Relaxed structures: Y2PdAg

Films of Y2PdAg with (110) faces were cut to different thicknesses. Each has the bulk's composition, and bare surfaces. The in-plane lattice was held at the bulk's, and all atoms relaxed.

Y2PdAg (P4/mmm), relaxed in r2SCAN:
{"group": "P4/mmm", "cell": {"a": 3.547, "c": 7.191}, "sites": [["Ag", "1d", 0.5, 0.5, 0.5], ["Pd", "1c", 0.5, 0.5, 0], ["Y", "2g", 0, 0, 0.2369]]}

Y2PdAg (P4/mmm), relaxed in r2SCAN+rVV10:
{"group": "P4/mmm", "cell": {"a": 3.532, "c": 7.147}, "sites": [["Ag", "1d", 0.5, 0.5, 0.5], ["Pd", "1c", 0.5, 0.5, 0], ["Y", "2g", 0, 0, 0.2374]]}

The (110) surface of Y2PdAg (P4/mmm), 5.0 Å film, relaxed in r2SCAN:
8
Lattice="7.1913 0 0 0 5.0158 0 0 0 15.4781" pbc="T T F"
Y 1.709 2.508 6.446
Y 5.482 2.508 6.446
Pd 0 0 6.829
Ag 3.596 0 6.769
Pd 0 2.508 8.649
Ag 3.596 2.508 8.709
Y 1.709 0 9.032
Y 5.482 0 9.032

The (110) surface of Y2PdAg (P4/mmm), 5.0 Å film, relaxed in PBEsol:
8
Lattice="7.1225 0 0 0 4.9562 0 0 0 15.4781" pbc="T T F"
Y 1.693 2.478 6.445
Y 5.429 2.478 6.445
Pd 0 0 6.845
Ag 3.561 0 6.796
Pd 0 2.478 8.633
Ag 3.561 2.478 8.682
Y 1.693 0 9.033
Y 5.429 0 9.033

The (110) surface of Y2PdAg (P4/mmm), 5.0 Å film, relaxed in r2SCAN+rVV10:
8
Lattice="7.1462 0 0 0 4.9953 0 0 0 15.4781" pbc="T T F"
Y 1.701 2.498 6.435
Y 5.445 2.498 6.435
Pd 0 0 6.835
Ag 3.573 0 6.778
Pd 0 2.498 8.643
Ag 3.573 2.498 8.7
Y 1.701 0 9.044
Y 5.445 0 9.044

The (110) surface of Y2PdAg (P4/mmm), 9.9 Å film, relaxed in r2SCAN:
16
Lattice="7.1913 0 0 0 5.0158 0 0 0 20.4342" pbc="T T F"
Y 1.718 2.508 6.407
Y 5.473 2.508 6.407
Pd 0 0 6.745
Ag 3.596 0 6.663
Pd 0 2.508 8.744
Ag 3.596 2.508 8.792
Y 1.714 0 9.003
Y 5.478 0 9.003
Y 1.714 2.508 11.431
Y 5.478 2.508 11.431
Ag 3.596 0 11.643
Pd 0 0 11.69
Pd 0 2.508 13.689
Ag 3.596 2.508 13.771
Y 1.718 0 14.027
Y 5.473 0 14.027

The (110) surface of Y2PdAg (P4/mmm), 9.9 Å film, relaxed in PBEsol:
16
Lattice="7.1225 0 0 0 4.9562 0 0 0 20.4342" pbc="T T F"
Y 1.701 2.478 6.433
Y 5.421 2.478 6.433
Ag 3.561 0 6.717
Pd 0 0 6.782
Pd 0 2.478 8.74
Ag 3.561 2.478 8.788
Y 1.697 0 9.023
Y 5.426 0 9.023
Y 1.697 2.478 11.411
Y 5.426 2.478 11.411
Ag 3.561 0 11.646
Pd 0 0 11.694
Pd 0 2.478 13.652
Ag 3.561 2.478 13.717
Y 1.701 0 14.002
Y 5.421 0 14.002

The (110) surface of Y2PdAg (P4/mmm), 9.9 Å film, relaxed in r2SCAN+rVV10:
16
Lattice="7.1462 0 0 0 4.9953 0 0 0 20.4342" pbc="T T F"
Y 1.709 2.498 6.407
Y 5.437 2.498 6.407
Ag 3.573 0 6.682
Pd 0 0 6.759
Pd 0 2.498 8.75
Ag 3.573 2.498 8.79
Y 1.706 0 9.014
Y 5.44 0 9.014
Y 1.706 2.498 11.421
Y 5.44 2.498 11.421
Ag 3.573 0 11.645
Pd 0 0 11.684
Pd 0 2.498 13.675
Ag 3.573 2.498 13.752
Y 1.709 0 14.027
Y 5.437 0 14.027

The (110) surface of Y2PdAg (P4/mmm), 14.9 Å film, relaxed in r2SCAN:
24
Lattice="7.1913 0 0 0 5.0158 0 0 0 25.3903" pbc="T T F"
Y 1.717 2.508 6.401
Y 5.474 2.508 6.401
Pd 0 0 6.724
Ag 3.596 0 6.657
Pd 0 2.508 8.758
Ag 3.596 2.508 8.819
Y 1.709 0 8.979
Y 5.482 0 8.979
Y 1.712 2.508 11.424
Y 5.479 2.508 11.424
Pd 0 0 11.514
Ag 3.596 0 11.517
Pd 0 2.508 13.877
Ag 3.596 2.508 13.873
Y 1.712 0 13.967
Y 5.479 0 13.967
Y 1.709 2.508 16.411
Y 5.482 2.508 16.411
Pd 0 0 16.632
Ag 3.596 0 16.571
Pd 0 2.508 18.666
Ag 3.596 2.508 18.733
Y 1.717 0 18.989
Y 5.474 0 18.989

The (110) surface of Y2PdAg (P4/mmm), 14.9 Å film, relaxed in PBEsol:
24
Lattice="7.1225 0 0 0 4.9562 0 0 0 25.3903" pbc="T T F"
Y 1.702 2.478 6.454
Y 5.421 2.478 6.454
Ag 3.561 0 6.734
Pd 0 0 6.786
Pd 0 2.478 8.78
Ag 3.561 2.478 8.84
Y 1.694 0 9.024
Y 5.429 0 9.024
Y 1.696 2.478 11.427
Y 5.426 2.478 11.427
Pd 0 0 11.548
Ag 3.561 0 11.546
Pd 0 2.478 13.843
Ag 3.561 2.478 13.844
Y 1.696 0 13.963
Y 5.426 0 13.963
Y 1.694 2.478 16.366
Y 5.429 2.478 16.366
Pd 0 0 16.611
Ag 3.561 0 16.551
Pd 0 2.478 18.605
Ag 3.561 2.478 18.657
Y 1.702 0 18.936
Y 5.421 0 18.936

The (110) surface of Y2PdAg (P4/mmm), 14.9 Å film, relaxed in r2SCAN+rVV10:
24
Lattice="7.1462 0 0 0 4.9953 0 0 0 25.3903" pbc="T T F"
Y 1.71 2.498 6.409
Y 5.436 2.498 6.409
Pd 0 0 6.747
Ag 3.573 0 6.683
Pd 0 2.498 8.772
Ag 3.573 2.498 8.827
Y 1.702 0 8.998
Y 5.444 0 8.998
Y 1.704 2.498 11.424
Y 5.442 2.498 11.424
Pd 0 0 11.523
Ag 3.573 0 11.527
Pd 0 2.498 13.867
Ag 3.573 2.498 13.863
Y 1.704 0 13.966
Y 5.442 0 13.966
Y 1.702 2.498 16.393
Y 5.444 2.498 16.393
Pd 0 0 16.618
Ag 3.573 0 16.563
Pd 0 2.498 18.643
Ag 3.573 2.498 18.708
Y 1.71 0 18.981
Y 5.436 0 18.981

The (110) surface of Y2PdAg (P4/mmm), 19.8 Å film, relaxed in r2SCAN:
32
Lattice="7.1913 0 0 0 5.0158 0 0 0 30.3464" pbc="T T F"
Y 1.723 2.508 6.37
Y 5.468 2.508 6.37
Ag 3.596 0 6.608
Pd 0 0 6.694
Pd 0 2.508 8.731
Ag 3.596 2.508 8.781
Y 1.715 0 8.946
Y 5.476 0 8.946
Y 1.717 2.508 11.399
Y 5.475 2.508 11.399
Pd 0 0 11.47
Ag 3.596 0 11.502
Y 1.714 0 13.938
Y 5.477 0 13.938
Pd 0 2.508 13.883
Ag 3.596 2.508 13.891
Y 1.714 2.508 16.409
Y 5.477 2.508 16.409
Pd 0 0 16.463
Ag 3.596 0 16.455
Ag 3.596 2.508 18.845
Y 1.717 0 18.947
Y 5.475 0 18.947
Pd 0 2.508 18.876
Y 1.715 2.508 21.4
Y 5.476 2.508 21.4
Pd 0 0 21.616
Ag 3.596 0 21.566
Pd 0 2.508 23.653
Ag 3.596 2.508 23.738
Y 1.723 0 23.977
Y 5.468 0 23.977

The (110) surface of Y2PdAg (P4/mmm), 19.8 Å film, relaxed in PBEsol:
32
Lattice="7.1225 0 0 0 4.9562 0 0 0 30.3464" pbc="T T F"
Y 1.707 2.478 6.447
Y 5.416 2.478 6.447
Ag 3.561 0 6.712
Pd 0 0 6.78
Pd 0 2.478 8.773
Ag 3.561 2.478 8.832
Y 1.698 0 9.016
Y 5.424 0 9.016
Y 1.7 2.478 11.43
Y 5.422 2.478 11.43
Pd 0 0 11.532
Ag 3.561 0 11.551
Pd 0 2.478 13.875
Ag 3.561 2.478 13.887
Y 1.699 0 13.958
Y 5.424 0 13.958
Y 1.699 2.478 16.389
Y 5.424 2.478 16.389
Pd 0 0 16.472
Ag 3.561 0 16.459
Pd 0 2.478 18.815
Ag 3.561 2.478 18.795
Y 1.7 0 18.916
Y 5.422 0 18.916
Y 1.698 2.478 21.33
Y 5.424 2.478 21.33
Ag 3.561 0 21.515
Pd 0 0 21.574
Pd 0 2.478 23.566
Ag 3.561 2.478 23.634
Y 1.707 0 23.899
Y 5.416 0 23.899

The (110) surface of Y2PdAg (P4/mmm), 19.8 Å film, relaxed in r2SCAN+rVV10:
32
Lattice="7.1462 0 0 0 4.9953 0 0 0 30.3464" pbc="T T F"
Y 1.715 2.498 6.386
Y 5.431 2.498 6.386
Ag 3.573 0 6.645
Pd 0 0 6.725
Pd 0 2.498 8.754
Ag 3.573 2.498 8.801
Y 1.707 0 8.974
Y 5.439 0 8.974
Y 1.708 2.498 11.41
Y 5.438 2.498 11.41
Pd 0 0 11.49
Ag 3.573 0 11.519
Y 1.706 0 13.944
Y 5.44 0 13.944
Pd 0 2.498 13.884
Ag 3.573 2.498 13.892
Y 1.706 2.498 16.402
Y 5.44 2.498 16.402
Pd 0 0 16.462
Ag 3.573 0 16.454
Ag 3.573 2.498 18.828
Y 1.708 0 18.936
Y 5.438 0 18.936
Pd 0 2.498 18.857
Y 1.707 2.498 21.373
Y 5.439 2.498 21.373
Ag 3.573 0 21.546
Pd 0 0 21.593
Pd 0 2.498 23.621
Ag 3.573 2.498 23.702
Y 1.715 0 23.961
Y 5.431 0 23.961
